Relaxed structures: SnGe3

A uniaxial stress strained SnGe3 along [11-20]. Positive strain is tensile. Indices refer to the conventional cell of the ordered crystal (R3m). On the cubic axes of the simpler crystal in which Ge and Sn aren't told apart, [11-20] is of the type <110>. The atoms and the rest of the lattice relaxed, so that the only stress is the imposed one.

SnGe3 (R3m), -0.5% uniaxial strain along [11-20], relaxed in r2SCAN (VASP):
{"group": "Cm", "cell": {"a": 7.249, "b": 4.159, "c": 7.256, "beta": 109.55}, "sites": [["Ge", "2a", 0.0046, 0, 0.0135], ["Ge", "2a", 0.3751, 0, 0.1259], ["Ge", "2a", 0.4954, 0, 0.485], ["Sn", "2a", 0.3749, 0.5, 0.6256]]}

SnGe3 (R3m), -0.5% uniaxial strain along [11-20], relaxed in PBEsol (GPAW):
{"group": "Cm", "cell": {"a": 7.243, "b": 4.153, "c": 7.253, "beta": 109.54}, "sites": [["Ge", "2a", 0.0047, 0, 0.0134], ["Ge", "2a", 0.3748, 0, 0.1252], ["Ge", "2a", 0.4954, 0, 0.4851], ["Sn", "2a", 0.3751, 0.5, 0.6263]]}

SnGe3 (R3m), -0.5% uniaxial strain along [11-20], relaxed in LDA (CP2K):
{"group": "Cm", "cell": {"a": 7.131, "b": 4.091, "c": 7.133, "beta": 109.56}, "sites": [["Ge", "2a", 0.0044, 0.5, 0.5143], ["Ge", "2a", 0.125, 0.5, 0.8743], ["Ge", "2a", 0.4954, 0.5, 0.9869], ["Sn", "2a", 0.1252, 0, 0.3745]]}

SnGe3 (R3m), -1% uniaxial strain along [11-20], relaxed in r2SCAN (VASP):
{"group": "Cm", "cell": {"a": 7.259, "b": 4.138, "c": 7.266, "beta": 109.65}, "sites": [["Ge", "2a", 0.0044, 0.5, 0.5153], ["Ge", "2a", 0.1251, 0.5, 0.874], ["Ge", "2a", 0.4953, 0.5, 0.9866], ["Sn", "2a", 0.1253, 0, 0.3742]]}

SnGe3 (R3m), -1% uniaxial strain along [11-20], relaxed in PBEsol (GPAW):
{"group": "Cm", "cell": {"a": 7.256, "b": 4.133, "c": 7.263, "beta": 109.63}, "sites": [["Ge", "2a", 0.0049, 0, 0.0133], ["Ge", "2a", 0.3746, 0, 0.1253], ["Ge", "2a", 0.4957, 0, 0.4848], ["Sn", "2a", 0.3748, 0.5, 0.6266]]}

SnGe3 (R3m), -1% uniaxial strain along [11-20], relaxed in LDA (CP2K):
{"group": "Cm", "cell": {"a": 7.142, "b": 4.07, "c": 7.143, "beta": 109.65}, "sites": [["Ge", "2a", 0.0047, 0, 0.013], ["Ge", "2a", 0.3749, 0, 0.1259], ["Ge", "2a", 0.4958, 0, 0.4855], ["Sn", "2a", 0.3746, 0.5, 0.6257]]}

SnGe3 (R3m), -1.5% uniaxial strain along [11-20], relaxed in r2SCAN (VASP):
{"group": "Cm", "cell": {"a": 7.27, "b": 4.117, "c": 7.275, "beta": 109.74}, "sites": [["Ge", "2a", 0.0049, 0, 0.0133], ["Ge", "2a", 0.3747, 0, 0.1261], ["Ge", "2a", 0.4959, 0, 0.4845], ["Sn", "2a", 0.3745, 0.5, 0.626]]}

SnGe3 (R3m), -1.5% uniaxial strain along [11-20], relaxed in PBEsol (GPAW):
{"group": "Cm", "cell": {"a": 7.268, "b": 4.112, "c": 7.273, "beta": 109.73}, "sites": [["Ge", "2a", 0.0051, 0, 0.0132], ["Ge", "2a", 0.3743, 0, 0.1254], ["Ge", "2a", 0.496, 0, 0.4846], ["Sn", "2a", 0.3746, 0.5, 0.6269]]}

SnGe3 (R3m), -1.5% uniaxial strain along [11-20], relaxed in LDA (CP2K):
{"group": "Cm", "cell": {"a": 7.152, "b": 4.05, "c": 7.152, "beta": 109.73}, "sites": [["Ge", "2a", 0.0039, 0.5, 0.5148], ["Ge", "2a", 0.1253, 0.5, 0.874], ["Ge", "2a", 0.4952, 0.5, 0.9872], ["Sn", "2a", 0.1256, 0, 0.3741]]}

SnGe3 (R3m), -1.5% uniaxial strain along [11-20], other dimensions held, relaxed in r2SCAN (VASP):
{"group": "Cm", "cell": {"a": 7.239, "b": 4.117, "c": 7.247, "beta": 109.45}, "sites": [["Ge", "2a", 0.0049, 0, 0.0133], ["Ge", "2a", 0.3748, 0, 0.1261], ["Ge", "2a", 0.4958, 0, 0.4845], ["Sn", "2a", 0.3745, 0.5, 0.6261]]}

SnGe3 (R3m), -1.5% uniaxial strain along [11-20], other dimensions held, relaxed in PBEsol (GPAW):
{"group": "Cm", "cell": {"a": 7.23, "b": 4.112, "c": 7.243, "beta": 109.44}, "sites": [["Ge", "2a", 0.0051, 0, 0.0132], ["Ge", "2a", 0.3744, 0, 0.1253], ["Ge", "2a", 0.4958, 0, 0.4845], ["Sn", "2a", 0.3746, 0.5, 0.627]]}

SnGe3 (R3m), -1.5% uniaxial strain along [11-20], other dimensions held, relaxed in LDA (CP2K):
{"group": "Cm", "cell": {"a": 7.121, "b": 4.05, "c": 7.123, "beta": 109.46}, "sites": [["Ge", "2a", 0.004, 0.5, 0.5148], ["Ge", "2a", 0.1253, 0.5, 0.8741], ["Ge", "2a", 0.4952, 0.5, 0.9871], ["Sn", "2a", 0.1256, 0, 0.374]]}
